Computed properties of Fe3Ga2 (R-3m)

The starting structure is a calculated one, made by putting other elements into a structure from the Materials Project or the Crystallography Open Database and relaxing it with the learned potential PET-OMat.

How was it computed?
r2SCAN: meta-GGA DFT (our DFT code), gave the structure
PBEsol: plane-wave DFT (our DFT code), relaxed for itself
PBEsol+SOC: plane-wave DFT (VASP), at the r2SCAN geometry

Computing times, on virtual CPUs of a shared AMD EPYC server
Method | k-points | One run
r2SCAN (our DFT code) | 8×8×8 | 73 s on 2 CPUs
r2SCAN (VASP) | 8×8×8 | not given
PBEsol (our DFT code) | 8×8×8 | 98 s on 1 CPU
PBEsol+SOC (VASP) | 8×8×8 | not given
PBEsol+DMFT (w2dynamics) | 8×8×8 | not given
One run is the wall time to compute the 10-atom cell from scratch, at fixed geometry with those k-points, plus any analysis of its bands, orbitals and charges, which differs between methods. DMFT's k-points and times are for primitive cells, which can have fewer atoms, and one run covers its bands and all the iterations of its loop.

r2SCAN tends to overstate a metal's moments. The density of states is a broadened average over interpolated bands, and can be 20% or more from the value at the Fermi level itself. Bulk Fe3Ga2 was computed with parallel spins. At its relaxed geometry under PBEsol, the lower of two antiparallel starts ends within 15 meV per magnetic atom, so the true order is left open. That test may not hold for r2SCAN, which finds much larger moments.

What does the calculation predict?
Property | Method and value
Formation energy (eV/atom) | r2SCAN gives −0.056, PBEsol gives −0.139
Spin moment per atom (μB) | r2SCAN gives 1.30, PBEsol gives 1.08, PBEsol+SOC gives 1.14
Volume per atom (Å³) | r2SCAN gives 13.69, PBEsol gives 12.98
Bulk modulus (GPa) | PBEsol gives 143
Density of states at E_F (states/eV per atom) | r2SCAN gives 0.49, PBEsol gives 0.66, PBEsol+SOC gives 0.62
Shear modulus (GPa) | PBEsol gives 30

It has no band gap in r2SCAN, and the states at the Fermi level are mainly Fe d. The machine-learned potential MACE-MPA-0 disagrees on the shear modulus, giving 49 GPa. Dynamical mean-field theory (PBEsol+DMFT in w2dynamics; U = 6.6 eV and J = 0.82 eV on Fe d) describes the paramagnet at 600 K. Such results depend on U and J. The paramagnet is a metal whose quasiparticles are damped, so its mass enhancement is rough. It has a mass enhancement of 3.9 and unscreened d moments of up to 1.5 μB.

What is known of its stability?
At 0 K, PBEsol finds no imaginary vibration at the zone centre.

Where are the atoms?
Trigonal, R-3m (No. 166, hexagonal axes), with a = 5.002 Å, c = 18.954 Å
Fe 18h (0.0031, 0.5016, 0.1102)
Ga 6c (0, 0, 0.1039), 6c (0, 0, 0.3318)